HfMoFe2Sb2 (R3m)

The starting structure is that of VCoSb (F-43m), with V replaced by equal parts of Hf and Mo and Co replaced by Fe in one ordered arrangement.

Structure relaxed by PBEsol in the program GPAW. Also run on that structure: RPBE+U (VASP; U = 4 eV on Fe d). Relaxed separately: the machine-learned potential PET-OMat-S.

Computing times, on virtual CPUs of a shared server
Method | k-points | One run
PBEsol (GPAW) | 7×7×7 | 5.4 min on 4 CPUs
RPBE+U (VASP) | 7×7×7 | not given
PET-OMat-S | n/a | under 1 s on 1 CPU
One run is the wall time to compute the 6-atom cell from scratch, at fixed geometry with those k-points, plus any analysis of its bands, orbitals and charges, which differs between methods.

The properties listed below are for a state with no moment on Fe.

data_HfMoFe2Sb2
_symmetry_space_group_name_H-M 'R3m'
_symmetry_Int_Tables_number 160
_cell_length_a 4.189
_cell_length_b 4.189
_cell_length_c 20.366
_cell_angle_alpha 90
_cell_angle_beta 90
_cell_angle_gamma 120
loop_
_atom_site_label
_atom_site_fract_x
_atom_site_fract_y
_atom_site_fract_z
Fe1 0 0 0.1184
Fe2 0 0 0.6291
Mo1 0 0 0.0015
Sb1 0 0 0.7503
Sb2 0 0 0.251
Hf1 0 0 0.4997

Property | PBEsol | RPBE+U | PET-OMat-S
Band gap (eV) | 0.38 | 0.54 | n/a
Formation energy (eV/atom) | −0.342 | n/a | −0.249
Volume per atom (Å³) | 17.20 | n/a | 17.81
Bulk modulus (GPa) | 173 | n/a | 140
Harmonic-mean electron mass (m_e) | 0.417 | 0.425 | n/a
Harmonic-mean hole mass (m_e) | 1.65 | n/a | n/a
Shear modulus (GPa) | 84 | n/a | 70
Debye temperature from elasticity (K) | 370 | n/a | 340

In PBEsol the valence edge is mainly Fe d; the conduction edge is mainly Mo d.

At 0 K, PET-OMat-S finds no imaginary vibration in a supercell of 24 atoms.